Relaxed structures: Pt2Mg3

In Pt2Mg3, a fraction x of the Mg atoms was replaced by Ga. Every composition used one cell of 10 atoms with 6 of these sites, and the atoms and the lattice relaxed.

Pt2Mg3 (C2/m), relaxed in r2SCAN:
{"group": "C2/m", "cell": {"a": 7.696, "b": 4.438, "c": 5.374, "beta": 90.04}, "sites": [["Mg", "2a", 0, 0, 0], ["Mg", "4i", 0.1665, 0.5, 0.3502], ["Pt", "4i", 0.1667, 0.5, 0.8476]]}

Pt2Mg3 (C2/m), relaxed in PBEsol:
{"group": "C2/m", "cell": {"a": 7.681, "b": 4.431, "c": 5.362, "beta": 90.03}, "sites": [["Mg", "2a", 0, 0, 0], ["Mg", "4i", 0.1666, 0.5, 0.352], ["Pt", "4i", 0.1667, 0.5, 0.851]]}

Pt2Mg3 (C2/m), relaxed in HSE06:
{"group": "C2/m", "cell": {"a": 7.718, "b": 4.451, "c": 5.378, "beta": 90.05}, "sites": [["Mg", "2a", 0, 0, 0], ["Mg", "4i", 0.1665, 0.5, 0.3509], ["Pt", "4i", 0.1667, 0.5, 0.8494]]}

Pt4Mg5Ga (C2/m), relaxed in PBEsol:
{"group": "C2/m", "cell": {"a": 13.209, "b": 4.364, "c": 7.552, "beta": 124.8}, "sites": [["Ga", "2a", 0, 0, 0], ["Mg", "2d", 0, 0.5, 0.5], ["Mg", "4i", 0.1759, 0, 0.5088], ["Mg", "4i", 0.1787, 0.5, 0.0122], ["Pt", "4i", 0.073, 0, 0.7492], ["Pt", "4i", 0.0738, 0.5, 0.2332]]}

Pt4Mg5Ga (C2/m), relaxed in HSE06:
{"group": "C2/m", "cell": {"a": 13.242, "b": 4.395, "c": 7.578, "beta": 124.84}, "sites": [["Ga", "2a", 0, 0, 0], ["Mg", "2d", 0, 0.5, 0.5], ["Mg", "4i", 0.1754, 0, 0.5076], ["Mg", "4i", 0.1784, 0.5, 0.0117], ["Pt", "4i", 0.0733, 0, 0.7498], ["Pt", "4i", 0.0741, 0.5, 0.2336]]}

Pt2MgGa2 (Cm), relaxed in r2SCAN:
{"group": "Cm", "cell": {"a": 7.336, "b": 4.241, "c": 5.395, "beta": 90.01}, "sites": [["Ga", "2a", 0.167, 0.5, 0.6374], ["Ga", "2a", 0.4999, 0.5, 0.0108], ["Mg", "2a", 0.3333, 0, 0.3589], ["Pt", "2a", 0.1669, 0.5, 0.1534], ["Pt", "2a", 0.3329, 0, 0.8395]]}

Pt2MgGa2 (Cm), relaxed in PBEsol:
{"group": "Cm", "cell": {"a": 7.325, "b": 4.232, "c": 5.374, "beta": 90.01}, "sites": [["Ga", "2a", 0.167, 0.5, 0.6372], ["Ga", "2a", 0.4999, 0.5, 0.0097], ["Mg", "2a", 0.3333, 0, 0.36], ["Pt", "2a", 0.1668, 0.5, 0.151], ["Pt", "2a", 0.333, 0, 0.8421]]}

Pt2MgGa2 (Cm), relaxed in HSE06:
{"group": "Cm", "cell": {"a": 7.353, "b": 4.252, "c": 5.39, "beta": 90.01}, "sites": [["Ga", "2a", 0.1671, 0.5, 0.6379], ["Ga", "2a", 0.4999, 0.5, 0.0088], ["Mg", "2a", 0.3332, 0, 0.3597], ["Pt", "2a", 0.1668, 0.5, 0.1512], ["Pt", "2a", 0.3329, 0, 0.8424]]}

Pt4MgGa5 (Cm), relaxed in PBEsol:
{"group": "Cm", "cell": {"a": 12.906, "b": 4.22, "c": 7.303, "beta": 124.43}, "sites": [["Ga", "2a", 0.0069, 0.5, 0.5106], ["Ga", "2a", 0.1801, 0.5, 0.3444], ["Ga", "2a", 0.3194, 0.5, 0.15], ["Ga", "2a", 0.3206, 0, 0.6568], ["Ga", "2a", 0.4953, 0.5, 0.992], ["Mg", "2a", 0.1787, 0, 0.8467], ["Pt", "2a", 0.0776, 0.5, 0.9188], ["Pt", "2a", 0.0833, 0, 0.4076], ["Pt", "2a", 0.4151, 0.5, 0.5786], ["Pt", "2a", 0.423, 0, 0.0945]]}

Pt4MgGa5 (Cm), relaxed in HSE06:
{"group": "Cm", "cell": {"a": 12.928, "b": 4.244, "c": 7.342, "beta": 124.59}, "sites": [["Ga", "2a", 0.004, 0, 0.0011], ["Ga", "2a", 0.1796, 0.5, 0.0159], ["Ga", "2a", 0.1802, 0, 0.5105], ["Ga", "2a", 0.3199, 0, 0.9841], ["Ga", "2a", 0.4943, 0, 0.4976], ["Mg", "2a", 0.3213, 0.5, 0.4896], ["Pt", "2a", 0.0762, 0.5, 0.2469], ["Pt", "2a", 0.0843, 0, 0.7485], ["Pt", "2a", 0.4175, 0.5, 0.2429], ["Pt", "2a", 0.4227, 0, 0.763]]}

Pt2Ga3 (C2/m), relaxed in r2SCAN:
{"group": "C2/m", "cell": {"a": 7.349, "b": 4.248, "c": 5.242, "beta": 90.06}, "sites": [["Ga", "2a", 0, 0, 0], ["Ga", "4i", 0.1667, 0.5, 0.6443], ["Pt", "4i", 0.1665, 0.5, 0.1664]]}

Pt2Ga3 (C2/m), relaxed in PBEsol:
{"group": "C2/m", "cell": {"a": 7.345, "b": 4.248, "c": 5.216, "beta": 90.06}, "sites": [["Ga", "2a", 0, 0, 0], ["Ga", "4i", 0.1667, 0.5, 0.6435], ["Pt", "4i", 0.1665, 0.5, 0.163]]}

Pt2Ga3 (C2/m), relaxed in HSE06:
{"group": "C2/m", "cell": {"a": 7.376, "b": 4.263, "c": 5.209, "beta": 90.13}, "sites": [["Ga", "2a", 0, 0, 0], ["Ga", "4i", 0.1664, 0.5, 0.6434], ["Pt", "4i", 0.1667, 0.5, 0.162]]}
